Tetragonal Pt4Pd3Al from first principles

The starting structure is a calculated one from the Alexandria database (agm006076482).

How was it computed?
The geometry is from r2SCAN (our DFT code, 500 eV cutoff) under symmetry constraints. Values from the hybrid HSE06 (our DFT code), PBEsol (our DFT code) and the machine-learned potential SevenNet-0 follow a separate relaxation.

Computing times, on virtual CPUs of a shared AMD EPYC server
Method | k-points | One run
r2SCAN (our DFT code) | 10×10×10 | 86 s on 1 CPU
r2SCAN (VASP) | 10×10×10 | not given
PBEsol (our DFT code) | 10×10×10 | 72 s on 1 CPU
r2SCAN+D3(BJ)-ATM+SOC (our DFT code) | 10×10×10 | 71 s on 4 CPUs
HSE06 (our DFT code) | 8×8×8 | 50 s on 12 CPUs
SevenNet-0 | n/a | under 1 s on 1 CPU
One run is the wall time to compute the 8-atom cell from scratch, at fixed geometry with those k-points, plus any analysis of its bands, orbitals and charges, which differs between methods.

HSE06 tends to make a metal's bands too wide and its moments too large, so a GGA is often nearer to measurement. The density of states is a broadened average over interpolated bands, and can be 20% or more from the value at the Fermi level itself.

What does the calculation predict?
Property | r2SCAN | HSE06 | PBEsol | SevenNet-0
Formation energy (eV/atom) | −0.386 | −0.451 | −0.374 | −0.368
Volume per atom (Å³) | 14.84 | 14.73 | 14.58 | 15.42
Bulk modulus (GPa) | n/a | n/a | 239 | 163
Density of states at E_F (states/eV per atom) | 1.05 | 0.75 | 1.10 | n/a
Shear modulus (GPa) | n/a | n/a | 74 | 40
Debye temperature from elasticity (K) | n/a | n/a | 296 | 220
Highest phonon at Γ (cm⁻¹) | 252 | 258 | 260 | 177

It has no band gap in r2SCAN, and the states at the Fermi level are mainly Pt d and Pd d. It has none in HSE06 either.

What is known of its stability?
At 0 K, r2SCAN finds no imaginary vibration at the zone centre.

Where are the atoms?
data_Pt4Pd3Al
_symmetry_space_group_name_H-M 'I4/mmm'
_symmetry_Int_Tables_number 139
_cell_length_a 3.905
_cell_length_b 3.905
_cell_length_c 15.577
_cell_angle_alpha 90
_cell_angle_beta 90
_cell_angle_gamma 90
loop_
_atom_site_label
_atom_site_fract_x
_atom_site_fract_y
_atom_site_fract_z
Al1 0 0 0.5
Pd1 0 0 0
Pd2 0 0 0.2476
Pt1 0 0.5 0.1205